Relaxed structures: Mn2B

Biaxial strain was applied to Mn2B in the (001) plane. Positive strain is tensile. The atoms and the rest of the lattice relaxed, so that the only stress is the imposed one.

Mn2B (I4/mcm), relaxed in vdW-DF2 (VASP):
{"group": "I4/mcm", "cell": {"a": 5.123, "c": 4.183}, "sites": [["B", "4a", 0, 0, 0.25], ["Mn", "8h", 0.1602, 0.3398, 0]]}

Mn2B (I4/mcm), -1.5% biaxial strain in the (001) plane, relaxed in r2SCAN (VASP):
{"group": "I4/mcm", "cell": {"a": 4.947, "c": 4.127}, "sites": [["B", "4a", 0, 0, 0.25], ["Mn", "8h", 0.1603, 0.3397, 0.5]]}

Mn2B (I4/mcm), -1.5% biaxial strain in the (001) plane, relaxed in PBEsol (VASP):
{"group": "I4/mcm", "cell": {"a": 4.936, "c": 4.121}, "sites": [["B", "4a", 0, 0, 0.25], ["Mn", "8h", 0.1603, 0.3397, 0.5]]}

Mn2B (I4/mcm), -1.5% biaxial strain in the (001) plane, relaxed in vdW-DF2 (VASP):
{"group": "I4/mcm", "cell": {"a": 5.046, "c": 4.248}, "sites": [["B", "4a", 0, 0, 0.25], ["Mn", "8h", 0.162, 0.338, 0.5]]}

Mn2B (I4/mcm), +1.5% biaxial strain in the (001) plane, relaxed in r2SCAN (VASP):
{"group": "I4/mcm", "cell": {"a": 5.097, "c": 4.024}, "sites": [["B", "4a", 0, 0, 0.25], ["Mn", "8h", 0.1574, 0.3426, 0]]}

Mn2B (I4/mcm), +1.5% biaxial strain in the (001) plane, relaxed in PBEsol (VASP):
{"group": "I4/mcm", "cell": {"a": 5.086, "c": 4.013}, "sites": [["B", "4a", 0, 0, 0.25], ["Mn", "8h", 0.1572, 0.3428, 0]]}

Mn2B (I4/mcm), +1.5% biaxial strain in the (001) plane, relaxed in vdW-DF2 (VASP):
{"group": "I4/mcm", "cell": {"a": 5.199, "c": 4.128}, "sites": [["B", "4a", 0, 0, 0.25], ["Mn", "8h", 0.1587, 0.3413, 0]]}

Mn2B (I4/mcm), +3% biaxial strain in the (001) plane, relaxed in r2SCAN (VASP):
{"group": "I4/mcm", "cell": {"a": 5.173, "c": 3.984}, "sites": [["B", "4a", 0, 0, 0.25], ["Mn", "8h", 0.1564, 0.3436, 0]]}

Mn2B (I4/mcm), +3% biaxial strain in the (001) plane, relaxed in PBEsol (VASP):
{"group": "I4/mcm", "cell": {"a": 5.161, "c": 3.972}, "sites": [["B", "4a", 0, 0, 0.25], ["Mn", "8h", 0.1562, 0.3438, 0]]}

Mn2B (I4/mcm), +3% biaxial strain in the (001) plane, relaxed in vdW-DF2 (VASP):
{"group": "I4/mcm", "cell": {"a": 5.276, "c": 4.081}, "sites": [["B", "4a", 0, 0, 0.25], ["Mn", "8h", 0.1575, 0.3425, 0]]}

Mn2B (I4/mcm), +3% biaxial strain in the (001) plane, other dimensions held, relaxed in r2SCAN (VASP):
{"group": "I4/mcm", "cell": {"a": 5.173, "c": 4.071}, "sites": [["B", "4a", 0, 0, 0.25], ["Mn", "8h", 0.1573, 0.3427, 0]]}

Mn2B (I4/mcm), +3% biaxial strain in the (001) plane, other dimensions held, relaxed in PBEsol (VASP):
{"group": "I4/mcm", "cell": {"a": 5.161, "c": 4.063}, "sites": [["B", "4a", 0, 0, 0.25], ["Mn", "8h", 0.1571, 0.3429, 0]]}

Mn2B (I4/mcm), +3% biaxial strain in the (001) plane, other dimensions held, relaxed in vdW-DF2 (VASP):
{"group": "I4/mcm", "cell": {"a": 5.276, "c": 4.183}, "sites": [["B", "4a", 0, 0, 0.25], ["Mn", "8h", 0.1587, 0.3413, 0]]}
